Relaxed structures: YNi4Si

In YNi4Si, every Si atom was replaced by Ga, Ge or Sn. Each began in the structure of YNi4Si, and the atoms and the lattice relaxed within its symmetry.

YNi4Si (Cmmm), relaxed in MS1 (VASP):
{"group": "Cmmm", "cell": {"a": 5.033, "b": 8.111, "c": 3.896}, "sites": [["Ni", "4f", 0.25, 0.25, 0.5], ["Ni", "4i", 0, 0.3413, 0], ["Si", "2c", 0, 0.5, 0.5], ["Y", "2a", 0, 0, 0]]}

YNi4Si (Cmmm), relaxed in HISS (our DFT code):
{"group": "Cmmm", "cell": {"a": 5.058, "b": 7.995, "c": 3.915}, "sites": [["Ni", "4f", 0.25, 0.25, 0.5], ["Ni", "4i", 0, 0.3445, 0], ["Si", "2c", 0, 0.5, 0.5], ["Y", "2a", 0, 0, 0]]}

YNi4Ga (Cmmm), relaxed in MS1 (VASP):
{"group": "Cmmm", "cell": {"a": 4.951, "b": 8.402, "c": 3.954}, "sites": [["Ga", "2c", 0, 0.5, 0.5], ["Ni", "4f", 0.25, 0.25, 0.5], ["Ni", "4i", 0, 0.33, 0], ["Y", "2a", 0, 0, 0]]}

YNi4Ga (Cmmm), relaxed in HISS (our DFT code):
{"group": "Cmmm", "cell": {"a": 5.004, "b": 8.196, "c": 4.012}, "sites": [["Ga", "2c", 0, 0.5, 0.5], ["Ni", "4f", 0.25, 0.25, 0.5], ["Ni", "4i", 0, 0.3354, 0], ["Y", "2a", 0, 0, 0]]}

YNi4Ge (Cmmm), relaxed in MS1 (VASP):
{"group": "Cmmm", "cell": {"a": 4.996, "b": 8.273, "c": 3.955}, "sites": [["Ge", "2c", 0, 0.5, 0.5], ["Ni", "4f", 0.25, 0.25, 0.5], ["Ni", "4i", 0, 0.3342, 0], ["Y", "2a", 0, 0, 0]]}

YNi4Ge (Cmmm), relaxed in HISS (our DFT code):
{"group": "Cmmm", "cell": {"a": 5.039, "b": 8.14, "c": 3.983}, "sites": [["Ge", "2c", 0, 0.5, 0.5], ["Ni", "4f", 0.25, 0.25, 0.5], ["Ni", "4i", 0, 0.3397, 0], ["Y", "2a", 0, 0, 0]]}

YNi4Ge (Cmmm), relaxed in LDA (CP2K):
{"group": "Cmmm", "cell": {"a": 4.91, "b": 8.16, "c": 3.908}, "sites": [["Ge", "2c", 0, 0.5, 0.5], ["Ni", "4f", 0.25, 0.25, 0.5], ["Ni", "4i", 0, 0.3331, 0], ["Y", "2a", 0, 0, 0]]}

YNi4Sn (Cmmm), relaxed in MS1 (VASP):
{"group": "Cmmm", "cell": {"a": 5.014, "b": 8.791, "c": 4.047}, "sites": [["Ni", "4f", 0.25, 0.25, 0.5], ["Ni", "4i", 0, 0.3147, 0], ["Sn", "2c", 0, 0.5, 0.5], ["Y", "2a", 0, 0, 0]]}

YNi4Sn (Cmmm), relaxed in HISS (our DFT code):
{"group": "Cmmm", "cell": {"a": 5.06, "b": 8.605, "c": 4.106}, "sites": [["Ni", "4f", 0.25, 0.25, 0.5], ["Ni", "4i", 0, 0.3245, 0], ["Sn", "2c", 0, 0.5, 0.5], ["Y", "2a", 0, 0, 0]]}

YNi4Ga (Cmmm), held on the lattice of YNi4Si, relaxed in r2SCAN (our DFT code):
{"group": "Cmmm", "cell": {"a": 5.028, "b": 8.117, "c": 3.911}, "sites": [["Ga", "2c", 0, 0.5, 0.5], ["Ni", "4f", 0.25, 0.25, 0.5], ["Ni", "4i", 0, 0.3313, 0], ["Y", "2a", 0, 0, 0]]}

YNi4Ga (Cmmm), held on the lattice of YNi4Si, relaxed in PBEsol (our DFT code):
{"group": "Cmmm", "cell": {"a": 4.997, "b": 8.08, "c": 3.902}, "sites": [["Ga", "2c", 0, 0.5, 0.5], ["Ni", "4f", 0.25, 0.25, 0.5], ["Ni", "4i", 0, 0.3309, 0], ["Y", "2a", 0, 0, 0]]}

YNi4Ga (Cmmm), held on the lattice of YNi4Si, relaxed in MS1 (VASP):
{"group": "Cmmm", "cell": {"a": 5.034, "b": 8.111, "c": 3.895}, "sites": [["Ga", "2c", 0, 0.5, 0.5], ["Ni", "4f", 0.25, 0.25, 0.5], ["Ni", "4i", 0, 0.331, 0], ["Y", "2a", 0, 0, 0]]}

YNi4Ga (Cmmm), held on the lattice of YNi4Si, relaxed in HSE06 (our DFT code):
{"group": "Cmmm", "cell": {"a": 5.06, "b": 8.062, "c": 3.919}, "sites": [["Ga", "2c", 0, 0.5, 0.5], ["Ni", "4f", 0.25, 0.25, 0.5], ["Ni", "4i", 0, 0.3335, 0], ["Y", "2a", 0, 0, 0]]}

YNi4Ga (Cmmm), held on the lattice of YNi4Si, relaxed in HISS (our DFT code):
{"group": "Cmmm", "cell": {"a": 5.058, "b": 7.995, "c": 3.915}, "sites": [["Ga", "2c", 0, 0.5, 0.5], ["Ni", "4f", 0.25, 0.25, 0.5], ["Ni", "4i", 0, 0.3347, 0], ["Y", "2a", 0, 0, 0]]}

YNi4Ga (Cmmm), held on the lattice of YNi4Si, relaxed in LDA (CP2K):
{"group": "Cmmm", "cell": {"a": 4.936, "b": 7.995, "c": 3.858}, "sites": [["Ga", "2c", 0, 0.5, 0.5], ["Ni", "4f", 0.25, 0.25, 0.5], ["Ni", "4i", 0, 0.3301, 0], ["Y", "2a", 0, 0, 0]]}
